Orthorhombic Lu4Mn13C4 from first principles

The starting structure is that of Ho4Ni13C4 (Cmmm), with Ni replaced by Mn, and Ho replaced by Lu.

Method
VASP relaxed the atoms and the lattice in PBE, with PBE PAW potentials (C, Mn_pv, Lu_3), a 520 eV cutoff, Gaussian smearing of 0.1 eV and 3×3×7 k-points along the computed cell's own vectors. The spins are collinear and spin–orbit coupling is left out, so no moment has an orbital part. An atom's moment is the part within a sphere round it, so the atoms' moments needn't add up to the cell's. In a test, such moments on V to Ni lay typically 0.2 to 0.4 μB from measured ordered moments. In a test, a search of spin orders like the one below ended with antiparallel spins for three in four known antiferromagnets, and with parallel ones for seven in eight ferromagnets.

Computing times, on virtual CPUs of a shared server
Method | k-points | Work | Runs | Total CPU time
PBE (VASP) | 3×3×7 | 1 cell of 21 atoms, relaxed | 6 | 14 h
A total includes any relaxation, mostly from another method's geometry, and further runs for band edges, spin states, other properties or references, whose cells and meshes can differ.

A machine-learned potential finds that the relaxed structure, once disturbed, distorts and gains about 6 meV per atom or more. The PBE formation energy is against the pure elements, each relaxed by the same method, and has no fitted corrections. In a test on known compounds, such values lay typically 0.05 eV per atom from measured enthalpies, and over 0.18 in one case of ten. It doesn't show whether the crystal is stable against other compounds.

Results
Net spin moment of the 21-atom cell: PBE gives 17.00 μB
Formation energy: PBE gives 0.011 eV/atom
Volume: PBE gives 13.58 Å³ per atom

In PBE the state given has antiparallel spins that don't cancel, and no gap or one of under 0.1 eV. Its spins started with sizes of 4 μB on Mn. The crystal was first relaxed from a start with parallel spins, and two other patterns of signs were then tried at that geometry. The first state is the one given. The nearest other had antiparallel spins that don't cancel, with a net moment of 12.57 μB for this cell, and lay 8 meV per atom of Mn above it. So small a difference leaves the true order open. The relaxation kept the symmetry of the atoms and their starting spins. Any distortions of under 0.02 Å were then averaged out.

Structure
The crystal is orthorhombic (Cmmm). Its 21-atom cell in POSCAR format:
Lu4Mn13C4
1.0
5.959 -6.2614 0
5.959 6.2614 0
0 0 3.8204
C Mn Lu
4 13 4
Direct
0.443 0.557 0
0.557 0.443 0
0 0.5 0
0.5 0 0
0 0 0
0.2163 0.5684 0
0.7837 0.4316 0
0.4316 0.7837 0
0.5684 0.2163 0
0 0.5 0.5
0.5 0 0.5
0.0722 0.2888 0
0.9278 0.7112 0
0.7112 0.9278 0
0.2888 0.0722 0
0.1164 0.1164 0.5
0.8836 0.8836 0.5
0.3598 0.3598 0.5
0.6402 0.6402 0.5
0.8016 0.1984 0.5
0.1984 0.8016 0.5

Spin moments in μB, in the same order of atoms:
PBE: −0.05 −0.05 −0.14 −0.14 1.04 1.62 1.62 1.62 1.62 2.17 2.17 2.52 2.52 2.52 2.52 −2.13 −2.13 −0.18 −0.18 −0.16 −0.16